BaMnP2O8 (P-3m1)

The starting structure is that of BaZrP2O8 (P-3m1), with Zr replaced by Mn.

VASP relaxed the atoms and the lattice in PBE+U, with PBE PAW potentials (O, P, Mn_pv, Ba_sv_GW), a 520 eV cutoff, Gaussian smearing of 0.05 eV, U = 3.9 eV on Mn d and 5×5×5 k-points along the computed cell's own vectors. r2SCAN was run once at that geometry, with no U, from the same starting spins. The spins are collinear and spin–orbit coupling is left out, so no moment has an orbital part. An atom's moment is the part within a sphere round it, so the atoms' moments needn't add up to the cell's. In a test, such moments on V to Ni lay typically 0.2 to 0.4 μB from measured ordered moments. In a test, a search of spin orders like the one below ended with antiparallel spins for three in four known antiferromagnets, and with parallel ones for seven in eight ferromagnets.

Computing times, on virtual CPUs of a shared Intel Xeon server
Method | k-points | Work | Runs | Total CPU time
PBE+U (VASP) | 5×5×5 | 1 cell of 24 atoms, relaxed | 8 | 3.8 h
r2SCAN (VASP) | 5×5×5 | 1 cell of 24 atoms, fixed geometry | 1 | 2.1 h
A total includes any relaxation, mostly from another method's geometry, and further runs for band edges, spin states, other properties or references, whose cells and meshes can differ.

A machine-learned potential finds that the relaxed structure, once disturbed, distorts and gains about 40 meV per atom or more. The PBE+U formation energy is against the pure elements, each relaxed by the same method but with no U on Mn. It includes the fitted corrections of Wang et al. (2021) that the Materials Project uses: −0.687 eV for each O and −1.668 eV for each Mn. In a test on known compounds, such values lay typically 0.05 eV per atom from measured enthalpies, and over 0.18 in one case of ten. It doesn't show whether the crystal is stable against other compounds.

The crystal is trigonal (P-3m1). Its 24-atom cell in POSCAR format:
BaMnP2O8
1.0
5.1502 0 0
0 8.9204 0
-2.5751 4.4602 7.4346
O P Mn Ba
16 4 2 2
Direct
0.6694 0.1636 0.3388
0.0812 0.0859 0.6612
0.3306 0.8364 0.6612
0.42 0.9141 0.3388
0.9188 0.9141 0.3388
0.5363 0.1304 0.0726
0.4637 0.8696 0.9274
0.58 0.0859 0.6612
0.1694 0.6636 0.3388
0.5812 0.5859 0.6612
0.8306 0.3364 0.6612
0.92 0.4141 0.3388
0.4188 0.4141 0.3388
0.0363 0.6304 0.0726
0.9637 0.3696 0.9274
0.08 0.5859 0.6612
0.3608 0.9725 0.7216
0.6392 0.0275 0.2784
0.8608 0.4725 0.7216
0.1392 0.5275 0.2784
0.25 0.75 0.5
0.75 0.25 0.5
0 0 0
0.5 0.5 0

Spin moments in μB, in the same order of atoms:
PBE+U: 0.02 0.02 −0.02 −0.02 −0.02 −0.03 0.03 0.02 −0.02 −0.02 0.02 0.02 0.02 0.03 −0.03 −0.02 0.00 0.00 0.00 0.00 3.14 −3.14 0.00 0.00
r2SCAN: 0.00 −0.01 0.00 0.01 0.01 −0.02 0.02 −0.01 0.00 0.01 0.00 −0.01 −0.01 0.02 −0.02 0.01 0.00 0.00 0.00 0.00 2.86 −2.86 0.00 0.00

Net spin moment of the 24-atom cell: PBE+U gives 0.00 μB, r2SCAN gives 0.00 μB
Formation energy: PBE+U gives −2.700 eV/atom
Volume: PBE+U gives 14.23 Å³ per atom

In PBE+U the state given has antiparallel spins that cancel, and a gap at the computed k-points. Its spins started with sizes of 5 μB on Mn. The cell was doubled to hold this order. The crystal was first relaxed from a start with parallel spins, and two other patterns of signs were then tried at that geometry. The lower lay 13 meV per atom of Mn below the first state, so it was relaxed in its turn and is the one given. The first had parallel spins, with a net moment of 6.00 μB for this cell. An order that wasn't tried may lie lower. The relaxation kept the symmetry of the atoms and their starting spins. Any distortions of under 0.02 Å were then averaged out.